Relaxed structures: Al3B5N5P3

One point defect at a time was put into Al3B5N5P3: P-on-Al antisite (site 3 of 3); P vacancy (next to 4 B). The perfect cell has 32 atoms. Its lattice was held, and the atoms relaxed.

Al3B5N5P3 (P1), relaxed in HSE06+D3 (VASP):
32
Lattice="-1.0074 3.0064 4.9544 1.0074 3.0064 -4.9544 -10.9266 -1.5032 -3.5025" pbc="T T T"
Al -9.686 1.503 -7.877
P -7.708 1.503 -6.478
B -4.058 3.007 -5.02
N -10.066 1.503 -4.706
B -8.493 1.503 -4.605
N -4.702 1.503 -4.6
N -2.665 3.007 -4.24
N -8.139 0 -3.931
N -8.139 3.006 -3.931
B -5.067 1.504 -3.251
Al -10.693 1.503 -2.923
B -2.92 3.007 -2.701
B -8.306 0 -2.545
B -8.306 3.006 -2.545
P -4.862 0.001 -2.146
P -4.862 3.007 -2.146
Al 0.159 1.503 -2.036
Al 0.159 4.509 -2.036
P -2.15 1.504 -1.803
P -2.15 4.51 -1.803
P -8.715 1.503 -1.523
B -5.065 3.007 -0.066
N -11.074 1.503 0.249
B -9.501 1.503 0.35
N -5.709 1.503 0.354
Al -2.602 1.503 0.454
Al -2.602 4.51 0.454
N -3.673 3.007 0.714
N -0.773 1.503 1.043
N -0.773 4.509 1.043
B -6.075 1.504 1.703
B -3.928 3.007 2.253

Al3B5N5P3 (started in P1), relaxed in rVV10 (our DFT code):
{"group": "Cm", "cell": {"a": 23.029, "b": 3.05, "c": 5.112, "beta": 95.63}, "sites": [["Al", "2a", 0.0157, 0, 0.8993], ["Al", "2a", 0.3916, 0, 0.7605], ["Al", "2a", 0.4893, 0, 0.3919], ["B", "2a", 0.096, 0, 0.3525], ["B", "2a", 0.1226, 0.5, 0.9701], ["B", "2a", 0.2521, 0, 0.3149], ["B", "2a", 0.2807, 0.5, 0.7134], ["B", "2a", 0.3506, 0.5, 0.3365], ["N", "2a", 0.0272, 0, 0.2761], ["N", "2a", 0.1174, 0.5, 0.2422], ["N", "2a", 0.2564, 0, 0.592], ["N", "2a", 0.3478, 0.5, 0.6448], ["N", "2a", 0.4762, 0, 0.7529], ["P", "2a", 0.1138, 0, 0.7534], ["P", "2a", 0.2709, 0.5, 0.1195], ["P", "2a", 0.3917, 0, 0.2135]]}

Al3B5N5P3 (started in P1), relaxed in r2SCAN+D3(BJ) (our DFT code):
{"group": "Cm", "cell": {"a": 22.793, "b": 3.018, "c": 5.064, "beta": 96.65}, "sites": [["Al", "2a", 0.0106, 0.5, 0.604], ["Al", "2a", 0.1081, 0.5, 0.2466], ["Al", "2a", 0.4841, 0.5, 0.0943], ["B", "2a", 0.1497, 0, 0.6686], ["B", "2a", 0.2195, 0, 0.2984], ["B", "2a", 0.248, 0.5, 0.6974], ["B", "2a", 0.3775, 0, 0.0159], ["B", "2a", 0.4039, 0.5, 0.6369], ["N", "2a", 0.0235, 0.5, 0.2444], ["N", "2a", 0.1522, 0, 0.3609], ["N", "2a", 0.2439, 0.5, 0.4193], ["N", "2a", 0.3825, 0, 0.7432], ["N", "2a", 0.4731, 0.5, 0.7181], ["P", "2a", 0.1084, 0.5, 0.791], ["P", "2a", 0.2294, 0, 0.8933], ["P", "2a", 0.3859, 0.5, 0.2342]]}

Al3B5N5P3 (started in P1), relaxed in r2SCAN+D3(BJ)-ATM (our DFT code):
{"group": "Cm", "cell": {"a": 22.905, "b": 3.021, "c": 5.068, "beta": 96.38}, "sites": [["Al", "2a", 0.0155, 0, 0.9042], ["Al", "2a", 0.3921, 0, 0.7542], ["Al", "2a", 0.4892, 0, 0.395], ["B", "2a", 0.0953, 0, 0.3602], ["B", "2a", 0.1216, 0.5, 0.9808], ["B", "2a", 0.253, 0, 0.306], ["B", "2a", 0.2813, 0.5, 0.7043], ["B", "2a", 0.3507, 0.5, 0.333], ["N", "2a", 0.0265, 0, 0.2802], ["N", "2a", 0.1167, 0.5, 0.2535], ["N", "2a", 0.2571, 0, 0.584], ["N", "2a", 0.3483, 0.5, 0.6407], ["N", "2a", 0.4763, 0, 0.7548], ["P", "2a", 0.1132, 0, 0.7627], ["P", "2a", 0.2714, 0.5, 0.1098], ["P", "2a", 0.3918, 0, 0.2098]]}

A neutral P-on-Al antisite (site 3 of 3) in Al3B5N5P3 (P1), 32-atom cell, relaxed in HSE06+D3 (VASP):
32
Lattice="-1.0074 3.0064 4.9544 1.0074 3.0064 -4.9544 -10.9266 -1.5032 -3.5025" pbc="T T T"
Al -9.556 1.516 -7.818
P -7.553 1.504 -6.426
B -4.217 3.04 -5.082
N -10.013 1.476 -4.672
B -8.434 1.491 -4.591
N -4.834 1.522 -4.646
N -2.812 2.984 -4.317
N -8.062 -0.019 -3.927
N -8.086 2.988 -3.899
B -5.196 1.523 -3.297
Al -10.553 1.438 -2.864
B -3.016 3.004 -2.703
B -8.224 -0.019 -2.529
B -8.268 2.987 -2.512
P -4.951 0.032 -2.185
P -4.955 3.017 -2.188
Al 0.305 1.485 -2.069
P -2.103 1.522 -1.886
Al 0.171 4.491 -1.937
P -2.257 4.523 -1.777
P -8.548 1.464 -1.467
B -5.22 3.018 -0.125
N -11.023 1.493 0.285
N -5.802 1.528 0.326
B -9.443 1.479 0.365
Al -2.571 1.517 0.389
P -2.835 4.54 0.419
N -3.802 3.073 0.642
N -0.799 1.481 1.109
N -0.302 4.479 1.153
B -6.168 1.526 1.677
B -4.015 3.045 2.255

A neutral P-on-Al antisite (site 3 of 3) in Al3B5N5P3 (P1), 32-atom cell, relaxed in rVV10 (our DFT code):
32
Lattice="-1.0491 3.0504 5.0035 1.0491 3.0504 -5.0035 -10.9833 -1.5252 -3.4577" pbc="T T T"
Al -9.565 1.549 -7.803
P -7.546 1.536 -6.397
B -4.224 3.075 -5.138
N -4.856 1.532 -4.681
N -10.045 1.511 -4.627
B -8.448 1.523 -4.551
N -2.813 3.036 -4.343
N -8.078 -0.008 -3.859
N -8.098 3.044 -3.834
B -5.233 1.532 -3.325
Al -10.61 1.481 -2.8
B -3.026 3.043 -2.708
B -8.251 -0.007 -2.45
B -8.284 3.043 -2.435
P -4.993 0.018 -2.211
P -4.995 3.049 -2.213
Al 0.314 1.518 -2.072
Al 0.193 4.569 -1.954
P -2.114 1.532 -1.894
P -2.245 4.581 -1.801
P -8.589 1.5 -1.391
B -5.272 3.043 -0.133
N -5.876 1.535 0.337
N -11.095 1.525 0.377
Al -2.599 1.531 0.391
P -2.838 4.587 0.445
B -9.498 1.513 0.453
N -3.856 3.082 0.662
N -0.798 1.517 1.123
N -0.317 4.564 1.178
B -6.258 1.535 1.696
B -4.072 3.071 2.297

A neutral P-on-Al antisite (site 3 of 3) in Al3B5N5P3 (P1), 32-atom cell, relaxed in r2SCAN+D3(BJ) (our DFT code):
32
Lattice="-0.9954 3.0182 4.9648 0.9954 3.0182 -4.9648 -10.8397 -1.5091 -3.5188" pbc="T T T"
Al -9.464 1.533 -7.852
P -7.452 1.517 -6.468
B -4.218 3.043 -5.085
N -9.924 1.492 -4.7
B -8.34 1.506 -4.634
N -4.835 1.519 -4.64
N -2.806 2.994 -4.314
N -7.967 -0.011 -3.964
N -7.987 3.008 -3.937
B -5.195 1.52 -3.288
Al -10.453 1.456 -2.887
B -3.009 3.011 -2.692
B -8.13 -0.011 -2.563
B -8.168 3.008 -2.547
P -4.951 0.022 -2.179
P -4.953 3.02 -2.181
Al 0.306 1.499 -2.075
P -2.096 1.519 -1.881
Al 0.177 4.517 -1.95
P -2.239 4.535 -1.779
P -8.44 1.479 -1.5
B -5.211 3.019 -0.119
N -10.921 1.505 0.266
B -9.337 1.492 0.332
N -5.794 1.523 0.342
Al -2.558 1.517 0.4
P -2.812 4.545 0.432
N -3.791 3.067 0.653
N -0.775 1.497 1.106
N -0.274 4.51 1.158
B -6.16 1.522 1.696
B -4 3.046 2.275

A neutral P-on-Al antisite (site 3 of 3) in Al3B5N5P3 (P1), 32-atom cell, relaxed in r2SCAN+D3(BJ)-ATM (our DFT code):
32
Lattice="-1.0065 3.0206 4.9669 1.0065 3.0206 -4.9669 -10.902 -1.5103 -3.5085" pbc="T T T"
Al -9.528 1.508 -7.837
P -7.517 1.499 -6.454
B -4.222 3.068 -5.093
N -9.987 1.475 -4.685
B -8.402 1.489 -4.616
N -4.839 1.538 -4.647
N -2.817 3.018 -4.32
N -8.029 -0.03 -3.944
N -8.049 2.992 -3.918
B -5.203 1.541 -3.296
Al -10.519 1.433 -2.871
B -3.02 3.03 -2.697
B -8.194 -0.029 -2.543
B -8.232 2.99 -2.527
P -4.959 0.042 -2.186
P -4.966 3.043 -2.189
Al 0.304 1.482 -2.071
P -2.103 1.538 -1.883
Al 0.176 4.503 -1.947
P -2.246 4.552 -1.782
P -8.507 1.461 -1.48
B -5.223 3.043 -0.124
N -10.997 1.488 0.286
N -5.809 1.549 0.336
B -9.41 1.476 0.353
Al -2.568 1.532 0.4
P -2.825 4.577 0.43
N -3.798 3.091 0.652
N -0.784 1.477 1.11
N -0.287 4.485 1.163
B -6.179 1.546 1.69
B -4.014 3.066 2.275

A neutral P vacancy (next to 4 B) in Al3B5N5P3 (P1), 32-atom cell, spin-polarized, relaxed in HSE06+D3 (VASP):
31
Lattice="-1.0074 3.0064 4.9544 1.0074 3.0064 -4.9544 -10.9266 -1.5032 -3.5025" pbc="T T T"
Al -9.685 1.489 -7.861
P -7.715 1.455 -6.464
B -3.787 2.706 -5.134
N -10.103 1.461 -4.705
B -8.53 1.463 -4.603
N -4.58 1.624 -4.524
N -2.611 3.02 -4.309
N -8.199 -0.053 -3.928
N -8.179 2.953 -3.927
B -4.549 1.895 -3.081
Al -10.683 1.461 -2.907
B -3.095 2.823 -2.801
B -8.346 -0.047 -2.54
B -8.311 2.96 -2.537
P -4.877 0.172 -2.102
Al 0.167 1.454 -2.037
Al 0.047 4.443 -2.019
P -2.125 1.445 -1.809
P -2.342 4.315 -1.835
P -8.725 1.459 -1.51
N -11.129 1.435 0.248
N -5.933 2.022 0.288
B -5.128 3.182 0.329
B -9.544 1.432 0.35
Al -2.597 1.533 0.433
Al -2.546 4.486 0.464
N -3.668 3.019 0.778
N -0.757 4.482 1.038
N -0.799 1.482 1.065
B -6.381 1.805 1.544
B -3.945 2.928 2.331

A neutral P vacancy (next to 4 B) in Al3B5N5P3 (P1), 32-atom cell, spin-polarized, relaxed in rVV10 (our DFT code):
31
Lattice="-1.0491 3.0504 5.0035 1.0491 3.0504 -5.0035 -10.9833 -1.5252 -3.4577" pbc="T T T"
Al -9.701 1.503 -7.836
P -7.705 1.469 -6.429
B -3.783 2.725 -5.196
N -10.132 1.475 -4.652
B -8.538 1.482 -4.555
N -4.597 1.657 -4.57
N -2.611 3.061 -4.353
N -8.204 -0.064 -3.852
N -8.186 2.989 -3.854
B -4.583 1.947 -3.114
Al -10.738 1.474 -2.832
B -3.112 2.861 -2.823
B -8.361 -0.055 -2.453
B -8.325 2.995 -2.452
P -4.914 0.184 -2.12
Al 0.181 1.468 -2.036
Al 0.068 4.502 -2.023
P -2.346 4.378 -1.854
P -2.132 1.462 -1.824
P -8.76 1.472 -1.427
N -6.027 2.098 0.283
B -5.192 3.244 0.316
B -9.593 1.445 0.448
N -11.199 1.451 0.351
Al -2.634 1.552 0.424
Al -2.575 4.543 0.453
N -3.719 3.061 0.787
N -0.814 1.498 1.088
N -0.772 4.539 1.065
B -6.475 1.893 1.544
B -3.997 2.968 2.362

A neutral P vacancy (next to 4 B) in Al3B5N5P3 (P1), 32-atom cell, spin-polarized, relaxed in r2SCAN+D3(BJ) (our DFT code):
31
Lattice="-0.9954 3.0182 4.9648 0.9954 3.0182 -4.9648 -10.8397 -1.5091 -3.5188" pbc="T T T"
Al -9.597 1.495 -7.886
P -7.617 1.461 -6.5
B -3.786 2.706 -5.143
N -10.014 1.468 -4.725
B -8.434 1.473 -4.639
N -4.583 1.627 -4.529
N -2.611 3.029 -4.315
N -8.099 -0.055 -3.956
N -8.077 2.965 -3.959
B -4.561 1.907 -3.082
Al -10.583 1.466 -2.92
B -3.1 2.833 -2.797
B -8.246 -0.046 -2.565
B -8.206 2.972 -2.564
P -4.881 0.169 -2.097
Al 0.17 1.46 -2.039
Al 0.052 4.461 -2.022
P -2.121 1.45 -1.806
P -2.335 4.332 -1.833
P -8.616 1.466 -1.535
N -11.027 1.441 0.239
B -9.435 1.439 0.325
N -5.921 2.038 0.289
B -5.114 3.197 0.326
Al -2.586 1.536 0.442
Al -2.531 4.503 0.474
N -3.652 3.03 0.784
N -0.738 4.499 1.045
N -0.782 1.488 1.071
B -6.364 1.818 1.547
B -3.929 2.937 2.344

A neutral P vacancy (next to 4 B) in Al3B5N5P3 (P1), 32-atom cell, spin-polarized, relaxed in r2SCAN+D3(BJ)-ATM (our DFT code):
31
Lattice="-1.0065 3.0206 4.9669 1.0065 3.0206 -4.9669 -10.902 -1.5103 -3.5085" pbc="T T T"
Al -9.658 1.494 -7.875
P -7.68 1.46 -6.486
B -3.782 2.708 -5.148
N -10.08 1.467 -4.71
B -8.499 1.473 -4.623
N -4.58 1.631 -4.533
N -2.609 3.032 -4.318
N -8.164 -0.057 -3.939
N -8.144 2.965 -3.94
B -4.56 1.908 -3.087
Al -10.654 1.466 -2.906
B -3.101 2.837 -2.8
B -8.313 -0.048 -2.549
B -8.278 2.972 -2.546
P -4.885 0.171 -2.102
Al 0.168 1.459 -2.037
Al 0.051 4.463 -2.02
P -2.125 1.452 -1.807
P -2.338 4.337 -1.834
P -8.688 1.464 -1.518
N -11.104 1.441 0.255
B -9.511 1.438 0.344
N -5.938 2.047 0.284
B -5.127 3.201 0.324
Al -2.596 1.538 0.441
Al -2.542 4.506 0.473
N -3.664 3.033 0.783
N -0.749 4.501 1.048
N -0.791 1.488 1.074
B -6.389 1.829 1.541
B -3.943 2.94 2.343
